Relaxed structures: Nb2N

In Nb2N, a fraction x of the Nb atoms was replaced by V. Every composition used one cell of 9 atoms with 6 of these sites, and the atoms and the lattice relaxed.

Nb2N (P-31m), relaxed in N12 (VASP):
{"group": "P-31m", "cell": {"a": 5.26, "c": 4.932}, "sites": [["N", "1a", 0, 0, 0], ["N", "2d", "1/3", "2/3", 0.5], ["Nb", "6k", 0, 0.3332, 0.2497]]}

Nb2V4N3 (C2), relaxed in N12 (VASP):
{"group": "C2", "cell": {"a": 4.978, "b": 8.669, "c": 4.663, "beta": 92.11}, "sites": [["N", "2a", 0, 0.9893, 0], ["N", "2b", 0, 0.3397, 0.5], ["N", "2b", 0, 0.6689, 0.5], ["Nb", "4c", 0.1759, 0.167, 0.7583], ["V", "4c", 0.1676, 0.4985, 0.7451], ["V", "4c", 0.1697, 0.8355, 0.7472]]}

Nb2V4N3 (C2), relaxed in HSE06 (our DFT code):
{"group": "C2", "cell": {"a": 4.969, "b": 8.674, "c": 4.674, "beta": 92.16}, "sites": [["N", "2a", 0, 0.9887, 0], ["N", "2b", 0, 0.3405, 0.5], ["N", "2b", 0, 0.6691, 0.5], ["Nb", "4c", 0.1776, 0.1681, 0.7612], ["V", "4c", 0.1625, 0.4978, 0.7485], ["V", "4c", 0.1694, 0.8349, 0.7501]]}

NbV5N3 (Cm), relaxed in PBEsol (our DFT code):
{"group": "Cm", "cell": {"a": 4.936, "b": 8.512, "c": 4.584, "beta": 91.7}, "sites": [["N", "2a", 0.4882, 0.5, 0.0114], ["N", "4b", 0.0046, 0.33, 0.4909], ["Nb", "2a", 0.3359, 0, 0.759], ["V", "2a", 0.168, 0.5, 0.252], ["V", "4b", 0.1642, 0.1698, 0.2478], ["V", "4b", 0.3352, 0.3322, 0.7502]]}

V2N (P-31m), relaxed in N12 (VASP):
{"group": "P-31m", "cell": {"a": 4.842, "c": 4.486}, "sites": [["N", "1a", 0, 0, 0], ["N", "2d", "1/3", "2/3", 0.5], ["V", "6k", 0, 0.335, 0.2486]]}
